Crystal record: Sn2GeSi5 (Pmm2)

The starting structure is that of Si (Fd-3m), with 1/8 of the Si replaced by Ge and 1/4 of the Si replaced by Sn in one ordered arrangement.

Method
Structure relaxed by PBEsol in the program GPAW. Relaxed separately: the machine-learned potential PET-OMAD-S.

Computing times, on virtual CPUs of a shared server
Method | k-points | One run
PBEsol (GPAW) | 7×3×5 | 2.1 min on 2 CPUs
PET-OMAD-S | n/a | under 1 s on 1 CPU
One run is the wall time to compute the 8-atom cell from scratch, at fixed geometry with those k-points, plus any analysis of its bands, orbitals and charges, which differs between methods.

Structure
The crystal is orthorhombic (Pmm2). Its primitive cell in POSCAR format:
Sn2GeSi5
1.0
-4.0374 0 0
0 8.1234 0
0 0 -5.7511
Si Ge Sn
5 1 2
Direct
0 0.2474 0.7641
0.5 0.2589 0.9886
0.5 0.5 0.215
0 0.7526 0.7641
0.5 0.7411 0.9886
0 0 0.537
0.5 0 0.2544
0 0.5 0.4883

Properties
Band gap (eV): PBEsol gives 0.02
Formation energy (eV/atom): PBEsol gives 0.087, PET-OMAD-S gives 0.087
Volume per atom (Å³): PBEsol gives 23.58, PET-OMAD-S gives 23.52
Bulk modulus (GPa): PET-OMAD-S gives 69
Shear modulus (GPa): PET-OMAD-S gives 35
Highest TO phonon at Γ (cm⁻¹): PET-OMAD-S gives 462

Stability
At 0 K, local-orbital PBE in the program CP2K finds no imaginary vibration at the zone centre. In PBEsol it is unstable against its elements.